Relaxed structures: Ag7In3

One point defect at a time was put into Ag7In3: Ag vacancy (site 1 of 4); Ag vacancy (site 4 of 4). The perfect cell has 30 atoms. Its lattice was held, and the atoms relaxed.

Ag7In3 (P-1), relaxed in r2SCAN:
{"group": "P-1", "cell": {"a": 4.264, "b": 5.921, "c": 7.852, "alpha": 101.55, "beta": 105.76, "gamma": 90.0}, "sites": [["Ag", "1a", 0, 0, 0], ["Ag", "2i", 0.2012, 0.6039, 0.4016], ["Ag", "2i", 0.3992, 0.1964, 0.7995], ["Ag", "2i", 0.4031, 0.6968, 0.8063], ["In", "1c", 0, 0.5, 0], ["In", "2i", 0.1964, 0.1127, 0.393]]}

Ag7In3 (P-1), relaxed in PBEsol:
{"group": "P-1", "cell": {"a": 4.212, "b": 5.856, "c": 7.771, "alpha": 101.67, "beta": 105.73, "gamma": 90.0}, "sites": [["Ag", "1a", 0, 0, 0], ["Ag", "2i", 0.2005, 0.6054, 0.4017], ["Ag", "2i", 0.4, 0.1958, 0.799], ["Ag", "2i", 0.4031, 0.6959, 0.806], ["In", "1c", 0, 0.5, 0], ["In", "2i", 0.1962, 0.1136, 0.3922]]}

Ag7In3 (P-1), relaxed in r2SCAN+D3(BJ):
{"group": "P-1", "cell": {"a": 4.232, "b": 5.872, "c": 7.787, "alpha": 101.59, "beta": 105.77, "gamma": 90.0}, "sites": [["Ag", "1a", 0, 0, 0], ["Ag", "2i", 0.2011, 0.604, 0.4016], ["Ag", "2i", 0.3991, 0.1964, 0.7993], ["Ag", "2i", 0.4029, 0.6968, 0.806], ["In", "1c", 0, 0.5, 0], ["In", "2i", 0.1966, 0.1124, 0.3933]]}

A neutral Ag vacancy (site 1 of 4) in Ag7In3 (P-1), 30-atom cell, relaxed in r2SCAN:
{"group": "P-1", "cell": {"a": 7.297, "b": 7.852, "c": 10.382, "alpha": 109.71, "beta": 90.98, "gamma": 90.22}, "sites": [["Ag", "2i", 0.004, 0.8136, 0.7021], ["Ag", "2i", 0.0046, 0.4074, 0.6038], ["Ag", "2i", 0.0086, 0.2088, 0.7996], ["Ag", "2i", 0.3242, 0.5961, 0.065], ["Ag", "2i", 0.3259, 0.3975, 0.2659], ["Ag", "2i", 0.3266, 0.8048, 0.3645], ["Ag", "2i", 0.3328, 0.2004, 0.4671], ["Ag", "2i", 0.3373, 0.1921, 0.9631], ["Ag", "2i", 0.3382, 0.8021, 0.8634], ["Ag", "2i", 0.3402, 0.0019, 0.667], ["In", "1b", 0, 0, 0.5], ["In", "2i", 0.0042, 0.365, 0.0944], ["In", "2i", 0.3142, 0.9963, 0.1581], ["In", "2i", 0.326, 0.6093, 0.5628], ["In", "2i", 0.3481, 0.3968, 0.7703]]}

A neutral Ag vacancy (site 1 of 4) in Ag7In3 (P-1), 30-atom cell, relaxed in PBEsol:
{"group": "P-1", "cell": {"a": 7.214, "b": 7.771, "c": 10.26, "alpha": 109.75, "beta": 90.93, "gamma": 90.34}, "sites": [["Ag", "2i", 0.0038, 0.8132, 0.7013], ["Ag", "2i", 0.0053, 0.4082, 0.6047], ["Ag", "2i", 0.0092, 0.2084, 0.7994], ["Ag", "2i", 0.3228, 0.5954, 0.0646], ["Ag", "2i", 0.3263, 0.8048, 0.3643], ["Ag", "2i", 0.327, 0.3978, 0.2665], ["Ag", "2i", 0.3327, 0.201, 0.4673], ["Ag", "2i", 0.3383, 0.8014, 0.863], ["Ag", "2i", 0.339, 0.1923, 0.9631], ["Ag", "2i", 0.3402, 0.0019, 0.6667], ["In", "1b", 0, 0, 0.5], ["In", "2i", 0.0053, 0.363, 0.0941], ["In", "2i", 0.3143, 0.9963, 0.1583], ["In", "2i", 0.3253, 0.6099, 0.5624], ["In", "2i", 0.3486, 0.3964, 0.7705]]}

A neutral Ag vacancy (site 4 of 4) in Ag7In3 (P-1), 30-atom cell, relaxed in r2SCAN:
29
Lattice="-1.3034 -4.2638 5.7758 7.5561 -2.1319 0.0932 -1.3034 8.5276 5.7758" pbc="T T T"
Ag 0.002 0 0.022
In 2.845 0.03 0.69
Ag 1.041 2.142 1.785
Ag 3.989 -2.126 2.316
In 6.822 -2.046 3.02
In 6.836 2.053 3.029
Ag 2.218 0.007 3.503
Ag 2.253 4.253 3.523
Ag 5.189 -4.238 4.089
Ag 5.197 4.234 4.115
Ag 0.467 -2.135 4.669
Ag 0.438 2.132 4.671
Ag 0.479 6.398 4.669
In 3.496 -2.034 5.124
In 3.502 2.039 5.133
Ag -1.304 0.018 5.785
Ag -1.291 4.243 5.795
In 1.526 0.006 6.449
In 1.532 4.23 6.449
Ag 4.455 -4.252 6.978
Ag 4.502 -0.006 6.99
Ag 4.489 4.255 6.984
Ag -0.24 2.108 7.559
Ag -0.229 6.412 7.554
Ag 2.693 -2.134 8.102
Ag 2.71 2.128 8.113
In -1.951 4.262 8.674
Ag 0.956 4.273 9.311
In 2.138 2.12 10.944

A neutral Ag vacancy (site 4 of 4) in Ag7In3 (P-1), 30-atom cell, relaxed in PBEsol:
29
Lattice="-1.2954 -4.2125 5.711 7.4791 -2.1063 0.0853 -1.2954 8.425 5.711" pbc="T T T"
Ag -0.001 0.004 0.022
In 2.807 0.033 0.675
Ag 1.03 2.116 1.766
Ag 3.946 -2.096 2.269
In 6.745 -2.017 2.977
In 6.764 2.024 2.992
Ag 2.184 0.01 3.462
Ag 2.228 4.193 3.495
Ag 5.129 -4.186 4.029
Ag 5.14 4.182 4.064
Ag 0.457 -2.102 4.614
Ag 0.435 2.103 4.626
Ag 0.47 6.317 4.62
In 3.466 -1.997 5.049
In 3.476 2.003 5.066
Ag -1.296 0.016 5.725
Ag -1.28 4.189 5.736
In 1.497 0.004 6.382
In 1.507 4.177 6.382
Ag 4.399 -4.195 6.881
Ag 4.45 -0.01 6.914
Ag 4.433 4.202 6.895
Ag -0.24 2.082 7.485
Ag -0.235 6.335 7.47
Ag 2.66 -2.108 7.995
Ag 2.678 2.098 8.009
In -1.939 4.211 8.581
Ag 0.938 4.227 9.211
In 2.112 2.095 10.808

A neutral Ag vacancy (site 4 of 4) in Ag7In3 (P-1), 30-atom cell, relaxed in r2SCAN+D3(BJ):
29
Lattice="-1.2946 -4.232 5.7271 7.4933 -2.116 0.0898 -1.2946 8.464 5.7271" pbc="T T T"
Ag -0.001 0.002 0.021
In 2.82 0.031 0.676
Ag 1.037 2.127 1.767
Ag 3.959 -2.103 2.295
In 6.766 -2.031 2.993
In 6.777 2.037 3.002
Ag 2.206 0.009 3.473
Ag 2.231 4.217 3.496
Ag 5.142 -4.208 4.053
Ag 5.15 4.205 4.076
Ag 0.464 -2.115 4.627
Ag 0.428 2.114 4.632
Ag 0.472 6.348 4.631
In 3.464 -2.018 5.079
In 3.468 2.025 5.09
Ag -1.297 0.021 5.735
Ag -1.285 4.206 5.744
In 1.515 0.005 6.393
In 1.518 4.198 6.393
Ag 4.413 -4.22 6.923
Ag 4.462 -0.006 6.923
Ag 4.446 4.224 6.922
Ag -0.237 2.091 7.501
Ag -0.23 6.365 7.49
Ag 2.673 -2.123 8.033
Ag 2.687 2.111 8.043
In -1.937 4.23 8.601
Ag 0.946 4.242 9.231
In 2.111 2.105 10.853
